Relaxed structures: Ba4Sn3O10

In Ba4Sn3O10, every Sn atom was replaced by Si, Ge or Pb. Each began in the structure of Ba4Sn3O10, and the atoms and the lattice relaxed within its symmetry.

Ba4Sn3O10 (I4/mmm), relaxed in PBEsol (VASP):
{"group": "I4/mmm", "cell": {"a": 4.137, "c": 29.643}, "sites": [["Ba", "4e", 0, 0, 0.2968], ["Ba", "4e", 0, 0, 0.4311], ["O", "4c", 0, 0.5, 0], ["O", "4e", 0, 0, 0.0695], ["O", "4e", 0, 0, 0.2091], ["O", "8g", 0, 0.5, 0.1384], ["Sn", "2a", 0, 0, 0], ["Sn", "4e", 0, 0, 0.1395]]}

Ba4Si3O10 (I4/mmm), unstable to distortion according to a learned potential, relaxed in PBEsol (VASP):
{"group": "I4/mmm", "cell": {"a": 3.811, "c": 27.993}, "sites": [["Ba", "4e", 0, 0, 0.2991], ["Ba", "4e", 0, 0, 0.4332], ["O", "4c", 0, 0.5, 0], ["O", "4e", 0, 0, 0.0665], ["O", "4e", 0, 0, 0.1965], ["O", "8g", 0, 0.5, 0.1342], ["Si", "2a", 0, 0, 0], ["Si", "4e", 0, 0, 0.1337]]}

Ba4Ge3O10 (I4/mmm), relaxed in PBEsol (VASP):
{"group": "I4/mmm", "cell": {"a": 3.936, "c": 28.589}, "sites": [["Ba", "4e", 0, 0, 0.2985], ["Ba", "4e", 0, 0, 0.4323], ["Ge", "2a", 0, 0, 0], ["Ge", "4e", 0, 0, 0.1364], ["O", "4c", 0, 0.5, 0], ["O", "4e", 0, 0, 0.0679], ["O", "4e", 0, 0, 0.2021], ["O", "8g", 0, 0.5, 0.1364]]}

Ba4Pb3O10 (I4/mmm), unstable to distortion according to a learned potential, relaxed in PBEsol (VASP):
{"group": "I4/mmm", "cell": {"a": 4.299, "c": 30.185}, "sites": [["Ba", "4e", 0, 0, 0.297], ["Ba", "4e", 0, 0, 0.4304], ["O", "4c", 0, 0.5, 0], ["O", "4e", 0, 0, 0.0709], ["O", "4e", 0, 0, 0.2134], ["O", "8g", 0, 0.5, 0.1404], ["Pb", "2a", 0, 0, 0], ["Pb", "4e", 0, 0, 0.1422]]}

Ba4Ge3O10 (I4/mmm), held on the lattice of Ba4Sn3O10, relaxed in r2SCAN (VASP):
{"group": "I4/mmm", "cell": {"a": 4.147, "c": 29.849}, "sites": [["Ba", "4e", 0, 0, 0.3104], ["Ba", "4e", 0, 0, 0.4363], ["Ge", "2a", 0, 0, 0], ["Ge", "4e", 0, 0, 0.129], ["O", "4c", 0, 0.5, 0], ["O", "4e", 0, 0, 0.0642], ["O", "4e", 0, 0, 0.1907], ["O", "8g", 0, 0.5, 0.1291]]}

Ba4Ge3O10 (I4/mmm), held on the lattice of Ba4Sn3O10, relaxed in PBEsol (VASP):
{"group": "I4/mmm", "cell": {"a": 4.137, "c": 29.642}, "sites": [["Ba", "4e", 0, 0, 0.3101], ["Ba", "4e", 0, 0, 0.436], ["Ge", "2a", 0, 0, 0], ["Ge", "4e", 0, 0, 0.13], ["O", "4c", 0, 0.5, 0], ["O", "4e", 0, 0, 0.0647], ["O", "4e", 0, 0, 0.1921], ["O", "8g", 0, 0.5, 0.1299]]}
